Relaxed structures: PtPdAu2

In PtPdAu2, every Pd atom was replaced by Li, Ni or Ag. Each began in the structure of PtPdAu2, and the atoms and the lattice relaxed within its symmetry.

PtNiAu2 (P2/m), spin-polarized, relaxed in PBEsol (VASP):
{"group": "P2/m", "cell": {"a": 4.759, "b": 2.8, "c": 13.46, "beta": 91.63}, "sites": [["Au", "1a", 0, 0, 0], ["Au", "1e", 0.5, 0.5, 0], ["Au", "2m", 0.3432, 0, 0.3389], ["Au", "2n", 0.1669, 0.5, 0.6721], ["Ni", "1h", 0.5, 0.5, 0.5], ["Ni", "2m", 0.3274, 0, 0.8339], ["Pt", "1c", 0, 0, 0.5], ["Pt", "2n", 0.1809, 0.5, 0.1675]]}

PtAgAu2 (P2/m), relaxed in PBEsol (VASP):
{"group": "P2/m", "cell": {"a": 5.01, "b": 2.821, "c": 13.844, "beta": 90.55}, "sites": [["Ag", "1h", 0.5, 0.5, 0.5], ["Ag", "2m", 0.3297, 0, 0.1681], ["Au", "1a", 0, 0, 0], ["Au", "1e", 0.5, 0.5, 0], ["Au", "2m", 0.33, 0, 0.6695], ["Au", "2n", 0.1653, 0.5, 0.3357], ["Pt", "1c", 0, 0, 0.5], ["Pt", "2n", 0.1689, 0.5, 0.8355]]}

PtNiAu2 (P2/m), held on the lattice of PtPdAu2, spin-polarized, relaxed in PBEsol (VASP):
{"group": "P2/m", "cell": {"a": 4.875, "b": 2.817, "c": 13.803, "beta": 90.05}, "sites": [["Au", "1a", 0, 0, 0], ["Au", "1e", 0.5, 0.5, 0], ["Au", "2m", 0.3411, 0, 0.3372], ["Au", "2n", 0.1675, 0.5, 0.6703], ["Ni", "1h", 0.5, 0.5, 0.5], ["Ni", "2m", 0.3303, 0, 0.8327], ["Pt", "1c", 0, 0, 0.5], ["Pt", "2n", 0.1766, 0.5, 0.1669]]}
